Crystal record: Li2EuNb2O7 (Cmcm)

The starting structure is that of Li2CaTa2O7 (Cmcm), with Ca replaced by Eu, and Ta replaced by Nb.

Method
VASP relaxed the atoms and the lattice in PBE+U, with PBE PAW potentials (Li_sv, O, Nb_pv, Eu), a 520 eV cutoff, Gaussian smearing of 0.05 eV, U = 6 eV on Eu f and 4×4×4 k-points along the computed cell's own vectors. The spins are collinear and spin–orbit coupling is left out, so no moment has an orbital part. An atom's moment is the part within a sphere round it, so the atoms' moments needn't add up to the cell's. In a test, a search of spin orders like the one below ended with antiparallel spins for three in four known antiferromagnets, and with parallel ones for seven in eight ferromagnets.

Computing times, on virtual CPUs of a shared server
Method | k-points | Work | Runs | Total CPU time
PBE+U (VASP) | 4×4×4 | 1 cell of 24 atoms, relaxed | 5 | 16 h
A total includes any relaxation, mostly from another method's geometry, and further runs for band edges, spin states, other properties or references, whose cells and meshes can differ.

The PBE+U formation energy is against the pure elements, each relaxed by the same method. It includes the fitted corrections of Wang et al. (2021) that the Materials Project uses: −0.687 eV for each O. In a test on known compounds, such values lay typically 0.05 eV per atom from measured enthalpies, and over 0.18 in one case of ten. It doesn't show whether the crystal is stable against other compounds.

Results
Property | Method and value
Net spin moment of the 24-atom cell | PBE+U gives 0.00 μB
Formation energy | PBE+U gives −3.018 eV/atom
Volume | PBE+U gives 12.22 Å³ per atom

In PBE+U the state given has antiparallel spins that cancel, and no gap or one of under 0.1 eV. Its spins started with sizes of 7 μB on Eu. The crystal was first relaxed from a start with parallel spins, and one other pattern of signs was then tried at that geometry. That lay 7 meV per atom of Eu below the first state, so it was relaxed in its turn and is the one given. The first had parallel spins, with a net moment of 13.75 μB for this cell. So small a difference leaves the true order open. The relaxation kept the symmetry of the atoms and their starting spins. Any distortions of under 0.02 Å were then averaged out.

Structure
The crystal is orthorhombic (Cmcm). Its 24-atom cell in fractional coordinates:
a, b, c = 9.585, 9.585, 5.651 Å; α, β, γ = 90°, 90°, 34.39°
Li 0.737 0.737 0.5
Li 0.737 0.737 0
Li 0.263 0.263 0.5
Li 0.263 0.263 0
O 0.3103 0.6897 0.25
O 0.6897 0.3103 0.75
O 0.9886 0.5761 0.25
O 0.5761 0.9886 0.75
O 0.0114 0.4239 0.75
O 0.4239 0.0114 0.25
O 0.3811 0.3811 0.5
O 0.3811 0.3811 0
O 0.6189 0.6189 0.5
O 0.6189 0.6189 0
O 0.9093 0.9093 0.5
O 0.9093 0.9093 0
O 0.0907 0.0907 0.5
O 0.0907 0.0907 0
Nb 0.1306 0.6389 0.25
Nb 0.6389 0.1306 0.75
Nb 0.8694 0.3611 0.75
Nb 0.3611 0.8694 0.25
Eu 0.7468 0.2532 0.25
Eu 0.2532 0.7468 0.75

Spin moments in μB, in the same order of atoms:
PBE+U: 0.00 0.00 0.00 0.00 0.00 0.00 0.00 0.00 0.00 0.00 0.00 0.00 0.00 0.00 0.00 0.00 0.00 0.00 0.00 0.00 0.00 0.00 6.61 −6.61